Crystal record: Sn4ZnSeTe4 (R3m)

This crystal was modelled from Pb4ZnSeTe4 (R3m; itself made from PbTe by substitution) by replacing Pb by Sn.

Method
PBEsol: plane-wave DFT (VASP), gave the structure
PET-MAD-S 1.6: machine-learned potential, relaxed for itself
r2SCAN: meta-GGA DFT (VASP), relaxed for itself

Computing times, on virtual CPUs of a shared Intel Xeon server
Method | k-points | One run
PBEsol (VASP) | 6×6×6 | 2.8 min on 4 CPUs
r2SCAN (VASP) | 6×6×6 | 2.7 min on 12 CPUs
TASK (VASP) | 6×6×6 | 8.6 min on 2 CPUs
HSE06 (VASP) | 3×3×3 | 9.3 min on 8 CPUs
HSEsol (VASP) | 3×3×3 | 9.6 min on 8 CPUs
PET-MAD-S 1.6 | n/a | under 1 s on 1 CPU
One run is the wall time to compute the 10-atom cell from scratch, at fixed geometry with those k-points, plus any analysis of its bands, orbitals and charges, which differs between methods.

A machine-learned potential finds that this structure, once disturbed, distorts and gains at least 51 meV per atom. Spin-orbit coupling is left out of the properties listed below, though the crystal holds Te. A review of the runs doubts the band gap and harmonic-mean electron mass from r2SCAN (VASP), as this method may have relaxed the cell to another structure than the given one.

Structure
{"space_group": "R3m (No. 160, hexagonal axes)", "abc_angstrom": [4.322, 4.322, 52.726], "angles": [90, 90, 120], "sites": [["Zn", "3a", 0, 0, 0.6999], ["Se", "3a", 0, 0, 0.0037], ["Te", "3a", 0, 0, 0.3905], ["Te", "3a", 0, 0, 0.7955], ["Te", "3a", 0, 0, 0.1996], ["Te", "3a", 0, 0, 0.604], ["Sn", "3a", 0, 0, 0.095], ["Sn", "3a", 0, 0, 0.4992], ["Sn", "3a", 0, 0, 0.9041], ["Sn", "3a", 0, 0, 0.3085]]}

Zn has 3 Se at 2.94 and 3 Te at 2.80 Å.

Stability
At 0 K, PET-MAD-S 1.6 finds a vibration that is very soft or unstable.

Properties
Method | Band gap (eV) | Formation energy (eV/atom) | Volume per atom (Å³) | Harmonic-mean electron mass (m_e)
PBEsol | 0.00 | −0.277 | 28.43 | n/a
PET-MAD-S 1.6 | n/a | −0.296 | 31.13 | n/a
r2SCAN | 0.36 | −0.284 | 31.34 | 0.162

It has no band gap in PBEsol.